Relaxed structures: MnFe2Pd2Ni7

A uniaxial stress strained MnFe2Pd2Ni7 along [010]. Positive strain is tensile. Indices refer to the conventional cell of the ordered crystal (Pmm2). On the tetragonal axes of the simpler crystal in which Ni and Pd aren't told apart, [010] is of the type <100>. The atoms and the rest of the lattice relaxed, so that the only stress is the imposed one.

MnFe2Pd2Ni7 (Pmm2), -1.6% uniaxial strain along [010], spin-polarized, relaxed in PBE (VASP):
{"group": "Pmm2", "cell": {"a": 3.595, "b": 3.648, "c": 10.992}, "sites": [["Fe", "1a", 0, 0, 0.3331], ["Fe", "1a", 0, 0, 0.9907], ["Mn", "1a", 0, 0, 0.6756], ["Ni", "1b", 0, 0.5, 0.1626], ["Ni", "1b", 0, 0.5, 0.4997], ["Ni", "1b", 0, 0.5, 0.837], ["Ni", "1c", 0.5, 0, 0.8373], ["Ni", "1d", 0.5, 0.5, 0.3317], ["Ni", "1d", 0.5, 0.5, 0.6744], ["Ni", "1d", 0.5, 0.5, 0.9939], ["Pd", "1c", 0.5, 0, 0.1625], ["Pd", "1c", 0.5, 0, 0.5016]]}

MnFe2Pd2Ni7 (Pmm2), -0.8% uniaxial strain along [010], spin-polarized, relaxed in PBE (VASP):
{"group": "Pmm2", "cell": {"a": 3.624, "b": 3.636, "c": 10.96}, "sites": [["Fe", "1a", 0, 0, 0.3331], ["Fe", "1a", 0, 0, 0.9908], ["Mn", "1a", 0, 0, 0.6754], ["Ni", "1b", 0, 0.5, 0.1626], ["Ni", "1b", 0, 0.5, 0.4995], ["Ni", "1b", 0, 0.5, 0.8371], ["Ni", "1c", 0.5, 0, 0.8372], ["Ni", "1d", 0.5, 0.5, 0.3318], ["Ni", "1d", 0.5, 0.5, 0.6746], ["Ni", "1d", 0.5, 0.5, 0.9937], ["Pd", "1c", 0.5, 0, 0.1625], ["Pd", "1c", 0.5, 0, 0.5016]]}

MnFe2Pd2Ni7 (Pmm2), +0.8% uniaxial strain along [010], spin-polarized, relaxed in PBE (VASP):
{"group": "Pmm2", "cell": {"a": 3.612, "b": 3.683, "c": 10.904}, "sites": [["Fe", "1a", 0, 0, 0.0088], ["Fe", "1a", 0, 0, 0.6669], ["Mn", "1a", 0, 0, 0.3249], ["Ni", "1b", 0, 0.5, 0.1629], ["Ni", "1c", 0.5, 0, 0.1626], ["Ni", "1c", 0.5, 0, 0.5007], ["Ni", "1c", 0.5, 0, 0.8375], ["Ni", "1d", 0.5, 0.5, 0.0068], ["Ni", "1d", 0.5, 0.5, 0.3249], ["Ni", "1d", 0.5, 0.5, 0.6682], ["Pd", "1b", 0, 0.5, 0.4983], ["Pd", "1b", 0, 0.5, 0.8375]]}

MnFe2Pd2Ni7 (Pmm2), +1.6% uniaxial strain along [010], spin-polarized, relaxed in PBE (VASP):
{"group": "Pmm2", "cell": {"a": 3.601, "b": 3.712, "c": 10.88}, "sites": [["Fe", "1a", 0, 0, 0.0087], ["Fe", "1a", 0, 0, 0.667], ["Mn", "1a", 0, 0, 0.325], ["Ni", "1b", 0, 0.5, 0.1629], ["Ni", "1c", 0.5, 0, 0.1625], ["Ni", "1c", 0.5, 0, 0.5009], ["Ni", "1c", 0.5, 0, 0.8375], ["Ni", "1d", 0.5, 0.5, 0.007], ["Ni", "1d", 0.5, 0.5, 0.3247], ["Ni", "1d", 0.5, 0.5, 0.6682], ["Pd", "1b", 0, 0.5, 0.4982], ["Pd", "1b", 0, 0.5, 0.8375]]}

MnFe2Pd2Ni7 (Pmm2), +1.6% uniaxial strain along [010], other dimensions held, spin-polarized, relaxed in PBE (VASP):
{"group": "Pmm2", "cell": {"a": 3.624, "b": 3.712, "c": 10.931}, "sites": [["Fe", "1a", 0, 0, 0.0088], ["Fe", "1a", 0, 0, 0.667], ["Mn", "1a", 0, 0, 0.3249], ["Ni", "1b", 0, 0.5, 0.1627], ["Ni", "1c", 0.5, 0, 0.1624], ["Ni", "1c", 0.5, 0, 0.501], ["Ni", "1c", 0.5, 0, 0.8375], ["Ni", "1d", 0.5, 0.5, 0.0068], ["Ni", "1d", 0.5, 0.5, 0.3248], ["Ni", "1d", 0.5, 0.5, 0.6682], ["Pd", "1b", 0, 0.5, 0.4983], ["Pd", "1b", 0, 0.5, 0.8375]]}
